Relaxed structures: Al2CO

The crystal structure of Al2CO was changed from R-3m to P-4m2 or I-42d. The composition was held, and the atoms and the lattice relaxed within each structure's symmetry.

Al2CO (R-3m), relaxed in AM05 (Quantum ESPRESSO):
{"group": "R-3m", "cell": {"a": 3.072, "c": 29.364}, "sites": [["Al", "3a", 0, 0, 0], ["Al", "3b", 0, 0, 0.5], ["Al", "6c", 0, 0, 0.2373], ["C", "6c", 0, 0, 0.1229], ["O", "6c", 0, 0, 0.3019]]}

Al2CO (R-3m), relaxed in SCAN+rVV10 (VASP):
{"group": "R-3m", "cell": {"a": 3.054, "c": 29.136}, "sites": [["Al", "3a", 0, 0, 0], ["Al", "3b", 0, 0, 0.5], ["Al", "6c", 0, 0, 0.2373], ["C", "6c", 0, 0, 0.1226], ["O", "6c", 0, 0, 0.3018]]}

Al2CO (P-4m2), relaxed in PBEsol (VASP):
{"group": "P-4m2", "cell": {"a": 3.293, "c": 4.105}, "sites": [["Al", "2g", 0, 0.5, 0.2405], ["C", "1a", 0, 0, 0], ["O", "1c", 0.5, 0.5, 0.5]]}

Al2CO (I-42d), relaxed in PBEsol (VASP):
{"group": "I-42d", "cell": {"a": 4.417, "c": 9.206}, "sites": [["Al", "8d", 0.2405, 0.75, 0.125], ["C", "4a", 0, 0, 0], ["O", "4b", 0, 0, 0.5]]}

Al2CO (I-42d), relaxed in AM05 (Quantum ESPRESSO):
{"group": "I-42d", "cell": {"a": 4.425, "c": 9.216}, "sites": [["Al", "8d", 0.24, 0.75, 0.125], ["C", "4a", 0, 0, 0], ["O", "4b", 0, 0, 0.5]]}

Al2CO (I-42d), relaxed in SCAN+rVV10 (VASP):
{"group": "I-42d", "cell": {"a": 4.398, "c": 9.155}, "sites": [["Al", "8d", 0.2399, 0.75, 0.125], ["C", "4a", 0, 0, 0], ["O", "4b", 0, 0, 0.5]]}
